Relaxed structures: Ca2InN

Films of Ca2InN with (001) faces were cut to different thicknesses. Each has the bulk's composition, and bare surfaces. The in-plane lattice was held at the bulk's, and all atoms relaxed.

Ca2InN (Cmcm), relaxed in PBE:
{"group": "Cmcm", "cell": {"a": 3.514, "b": 20.356, "c": 5.006}, "sites": [["Ca", "4c", 0, 0.2188, 0.75], ["Ca", "4c", 0, 0.3782, 0.75], ["In", "4c", 0, 0.0392, 0.75], ["N", "4c", 0, 0.1996, 0.25]]}

The (001) surface of Ca2InN (Cmcm), 5.0 Å film, relaxed in PBE:
8
Lattice="10.329 -0.011 0 -0.5937 3.4623 0 0 0 15.5058" pbc="T T F"
Ca 7.497 1.286 6.4
In 0.72 0.123 6.499
Ca 4.415 0.757 6.534
N 5.703 2.76 6.649
N 4.032 0.691 8.857
Ca 5.32 2.694 8.971
In 9.016 3.328 9.006
Ca 2.238 2.166 9.106

The (001) surface of Ca2InN (Cmcm), 7.5 Å film, relaxed in PBE:
12
Lattice="10.3291 -0.011 0 -0.5937 3.4623 0 0 0 18.0116" pbc="T T F"
Ca 7.524 1.29 6.337
In 0.684 0.117 6.375
Ca 4.455 0.764 6.57
N 5.723 2.763 6.6
N 4.031 0.691 9.006
Ca 2.18 2.156 9.006
Ca 5.434 2.714 9.006
In 9.026 3.33 9.006
Ca 4.455 0.764 11.442
N 5.723 2.763 11.412
In 0.684 0.117 11.636
Ca 7.524 1.29 11.675

The (001) surface of Ca2InN (Cmcm), 10.0 Å film, relaxed in PBE:
16
Lattice="10.329 -0.011 0 -0.5937 3.4623 0 0 0 20.5174" pbc="T T F"
In 0.713 0.133 6.334
Ca 7.49 1.285 6.372
Ca 4.423 0.759 6.562
N 5.687 2.758 6.628
In 8.995 3.323 8.893
N 3.993 0.685 8.979
Ca 2.145 2.151 8.995
Ca 5.363 2.702 9.018
Ca 4.372 0.749 11.499
Ca 7.59 1.3 11.522
N 5.742 2.766 11.538
In 0.74 0.128 11.624
N 4.048 0.693 13.889
Ca 5.313 2.692 13.956
Ca 2.246 2.166 14.145
In 9.022 3.319 14.183

The (001) surface of Ca2InN (Cmcm), 12.5 Å film, relaxed in PBE:
20
Lattice="10.3291 -0.011 0 -0.5937 3.4623 0 0 0 23.0232" pbc="T T F"
In 0.753 0.129 6.35
Ca 7.502 1.286 6.379
Ca 4.436 0.761 6.57
N 5.704 2.76 6.623
In 8.988 3.323 8.904
N 4.013 0.688 8.984
Ca 2.163 2.153 9.033
Ca 5.377 2.704 9.02
In 0.746 0.128 11.512
Ca 4.405 0.755 11.512
Ca 7.614 1.305 11.512
N 5.748 2.768 11.512
N 4.013 0.688 14.039
Ca 2.163 2.153 13.991
Ca 5.377 2.704 14.003
In 8.988 3.323 14.119
N 5.704 2.76 16.401
Ca 4.436 0.761 16.453
Ca 7.502 1.286 16.644
In 0.753 0.129 16.674
